Relaxed structures: Hf2ZrTi5N8

The amount of Cr in Hf2ZrTi5N8 was varied, by putting it in place of one Ti atom (site 4 of 5) in cells of 48 and 16 atoms. In each cell the atoms and the lattice relaxed.

Hf2ZrTi5N8 (R3m), relaxed in PBEsol:
{"group": "R3m", "cell": {"a": 3.066, "c": 59.86}, "sites": [["Hf", "3a", 0, 0, 0.4972], ["Hf", "3a", 0, 0, 0.8756], ["N", "3a", 0, 0, 0.0624], ["N", "3a", 0, 0, 0.1863], ["N", "3a", 0, 0, 0.3165], ["N", "3a", 0, 0, 0.4353], ["N", "3a", 0, 0, 0.5642], ["N", "3a", 0, 0, 0.6894], ["N", "3a", 0, 0, 0.8085], ["N", "3a", 0, 0, 0.9373], ["Ti", "3a", 0, 0, 0.0029], ["Ti", "3a", 0, 0, 0.1217], ["Ti", "3a", 0, 0, 0.2511], ["Ti", "3a", 0, 0, 0.3758], ["Ti", "3a", 0, 0, 0.749], ["Zr", "3a", 0, 0, 0.6268]]}

Cr substituting for Ti (site 4 of 5) in Hf2ZrTi5N8 (R3m), 6.67% Cr, spin-polarized, relaxed in PBEsol:
48
Lattice="-0.0008 5.3053 0.0001 4.5934 2.652 0.0002 -1.5317 -0.8843 -19.9221" pbc="T T T"
Ti -0.001 1.769 -19.743
Ti 3.063 1.768 -19.746
Ti 1.53 4.42 -19.742
N 0.002 0.001 -18.553
N 1.529 2.653 -18.553
N 3.061 5.302 -18.553
Ti 1.531 0.884 -17.369
Ti -0.001 3.537 -17.368
Ti 3.062 3.536 -17.368
N 0 1.768 -16.169
N 3.062 1.768 -16.186
N 1.53 4.421 -16.169
Ti -0.03 -0.017 -14.988
Ti 1.56 2.635 -14.99
Ti 3.061 5.338 -14.99
N 1.555 0.898 -13.8
N 3.062 3.509 -13.801
N -0.025 3.55 -13.801
Ti -0.001 1.769 -12.659
Ti 1.531 4.419 -12.658
Cr 3.061 1.768 -12.623
N -0.011 -0.006 -11.465
N 1.541 2.646 -11.464
N 3.061 5.316 -11.464
Hf 1.538 0.888 -10.145
Hf -0.009 3.541 -10.144
Hf 3.062 3.527 -10.144
N -0.001 1.767 -8.807
N 3.062 1.768 -8.801
N 1.53 4.421 -8.807
Hf -0.003 -0.002 -7.455
Hf 1.533 2.651 -7.455
Hf 3.061 5.307 -7.455
N 1.529 0.883 -6.134
N 0 3.537 -6.134
N 3.062 3.537 -6.134
Ti 0 1.769 -4.926
Ti 3.062 1.768 -4.921
Ti 1.531 4.421 -4.926
N 0 0 -3.751
N 1.531 2.653 -3.752
N 3.062 5.304 -3.752
Zr 1.531 0.884 -2.379
Zr 0 3.536 -2.379
Zr 3.061 3.537 -2.379
N 0 1.769 -1.002
N 3.062 1.768 -1.002
N 1.531 4.421 -1.002

Cr substituting for Ti (site 4 of 5) in Hf2ZrTi5N8 (R3m), 20% Cr, spin-polarized, relaxed in PBEsol:
16
Lattice="1.5344 2.6577 0 -1.5344 2.6577 0 0 -1.7718 19.67" pbc="T T T"
Ti 0 0 0.213
N 0 3.544 1.393
Ti 0 1.772 2.556
N 0 0 3.774
Ti 0 3.544 4.97
N 0 1.772 6.125
Cr 0 0 7.157
N 0 3.544 8.287
Hf 0 1.772 9.568
N 0 0 10.899
Hf 0 3.544 12.26
N 0 1.772 13.577
Ti 0 0 14.785
N 0 3.544 15.95
Zr 0 1.772 17.317
N 0 0 18.695
